Relaxed structures: Sb6S2Se3Te4

In Sb6S2Se3Te4, one Te atom in 8 (site 4 of 4) was replaced by As or I. All runs used one cell of 30 atoms, in which the atoms and the lattice relaxed.

Sb6S2Se3Te4 (P1), relaxed in PBE+D3(BJ) (VASP):
30
Lattice="0.0048 8.1996 0.0168 2.2638 -0.0183 -9.632 -10.6296 -2.0563 -0.1076" pbc="T T T"
Te -4.803 -0.025 -9.669
Te -4.801 4.075 -9.661
Sb 1.068 2.031 -8.006
Sb 1.07 6.13 -7.998
Sb -2.311 -0.023 -7.927
Sb -2.309 4.076 -7.919
Sb -6.106 2.026 -7.718
Sb -6.103 6.126 -7.71
Se 0.008 -0.023 -6.404
Se 0.01 4.077 -6.396
Te -3.597 2.024 -6.162
Te -3.595 6.124 -6.153
Te -7.37 -0.027 -6.025
Te -7.367 4.072 -6.016
Te -1.183 2.059 -3.617
Te -1.18 6.159 -3.608
Se -4.666 0.001 -3.494
Se -4.663 4.101 -3.486
Se -8.277 2.044 -3.332
Se -8.275 6.144 -3.323
Sb -5.838 2.044 -1.95
Sb -5.836 6.144 -1.942
Sb -9.508 -0.011 -1.841
Sb -2.399 0.006 -1.841
Sb -9.506 4.089 -1.832
Sb -2.397 4.105 -1.832
S -0.048 0.001 -0.066
S -3.514 2.051 -0.067
S -0.046 4.101 -0.057
S -3.511 6.15 -0.059

As substituting for Te (site 4 of 4) in Sb6S2Se3Te4 (P1), 1 in 8, relaxed in PBE+D3(BJ) (VASP):
30
Lattice="0.0045 8.1108 0.0171 2.3602 -0.0187 -9.4959 -10.6495 -2.0336 -0.0045" pbc="T T T"
As -4.706 -0.024 -9.482
Te -4.702 4.028 -9.449
Sb -2.364 -0.025 -7.854
Sb 1.14 1.992 -7.819
Sb 1.174 6.077 -7.812
Sb -6.003 1.915 -7.661
Sb -2.221 4.034 -7.707
Sb -6.004 6.146 -7.667
Se 0.044 -0.023 -6.278
Se 0.117 4.033 -6.203
Te -3.533 1.988 -5.995
Te -3.564 6.068 -6.008
Te -7.205 4.034 -5.918
Te -7.26 -0.035 -5.842
Te -1.185 6.088 -3.589
Te -1.119 2.036 -3.54
Se -4.667 0.007 -3.424
Se -4.691 4.047 -3.364
Se -8.279 2.016 -3.235
Se -8.291 6.093 -3.224
Sb -2.397 0.011 -1.806
Sb -5.884 1.935 -1.774
Sb -2.447 4.054 -1.823
Sb -5.886 6.168 -1.757
Sb -9.522 4.039 -1.738
Sb -9.404 0.003 -1.643
S -0.031 -0.001 -0.041
S -10.632 2.027 -0.02
S -3.544 2.018 -0.045
S -3.569 6.091 -0.043

I substituting for Te (site 4 of 4) in Sb6S2Se3Te4 (P1), 1 in 8, relaxed in PBE+D3(BJ) (VASP):
30
Lattice="0.0155 8.2486 0.0224 2.233 -0.0226 -9.6828 -10.6307 -2.0825 -0.1421" pbc="T T T"
I -4.829 -0.038 -9.737
S -1.227 2.04 -9.698
Te -4.835 4.087 -9.728
Sb 1.048 2.053 -8.052
Sb 1.048 6.144 -8.073
Sb -2.322 4.084 -8.008
Sb -2.239 -0.021 -7.917
Sb -6.18 2.081 -7.661
Sb -6.138 6.104 -7.644
Se 0.016 4.101 -6.48
Se 0.01 -0.027 -6.443
Te -3.587 2.039 -6.222
Te -3.579 6.143 -6.202
Te -7.399 -0.04 -6.032
Te -7.384 4.095 -5.982
Te -1.211 2.072 -3.641
Se -4.732 4.108 -3.601
Te -1.192 6.181 -3.588
Se -4.678 -0.008 -3.547
Se -8.285 2.052 -3.376
Se -8.276 6.155 -3.374
Sb -5.842 2.115 -2.107
Sb -5.803 6.092 -2.076
Sb -9.596 -0.051 -1.954
Sb -2.405 -0.009 -1.833
Sb -9.517 4.123 -1.849
Sb -2.34 4.136 -1.763
S -0.079 -0.002 -0.143
S -0.124 4.127 -0.13
S -3.431 6.176 -0.045
